Orthorhombic Ti3Cu2Al from first principles

The starting structure is that of TiCu (P4/nmm), with 1/3 of the Cu replaced by Al in one ordered arrangement.

VASP relaxed the cell in LDA, with PBE PAW potentials (Al, Ti_sv, Cu), a 500 eV cutoff, Gaussian smearing of 0.1 eV. That geometry also served for r2SCAN (VASP). A copy was also relaxed with the machine-learned potential PET-OMat-S.

Computing times, on virtual CPUs of a shared server
Method | k-points | One run
LDA (VASP) | 12×4×5 | 3.6 min on 4 CPUs
r2SCAN (VASP) | 12×4×5 | 4.1 min on 12 CPUs
PET-OMat-S | n/a | under 1 s on 1 CPU
One run is the wall time to compute the 12-atom cell from scratch, at fixed geometry with those k-points, plus any analysis of its bands, orbitals and charges, which differs between methods.

The density of states is a broadened average over interpolated bands, and can be 20% or more from the value at the Fermi level itself.

Property | Method and value
Formation energy (eV/atom) | LDA gives −0.208, PET-OMat-S gives −0.203
Volume per atom (Å³) | LDA gives 14.08, PET-OMat-S gives 15.06
Bulk modulus (GPa) | PET-OMat-S gives 116
Density of states within 0.4 eV of E_F (states/eV per atom) | LDA gives 0.65, r2SCAN gives 0.53

It has no band gap in LDA, and the states at the Fermi level are mainly Ti d. The force field EAM disagrees on the bulk modulus, giving 82 GPa.

At 0 K, PET-OMat-S finds no imaginary vibration in a supercell of 48 atoms.

The crystal is orthorhombic (Pmmn). Its primitive cell in extended XYZ format, in Å:
12
Lattice="2.8126 0 0 0 8.3501 0 0 0 7.1919" pbc="T T T"
Al 1.406 0 0.585
Al 0 4.175 6.607
Ti 0 1.342 2.663
Ti 1.406 0 4.66
Ti 0 4.175 2.532
Ti 1.406 2.833 4.529
Ti 0 7.008 2.663
Ti 1.406 5.517 4.529
Cu 0 1.499 6.36
Cu 1.406 2.676 0.832
Cu 0 6.851 6.36
Cu 1.406 5.674 0.832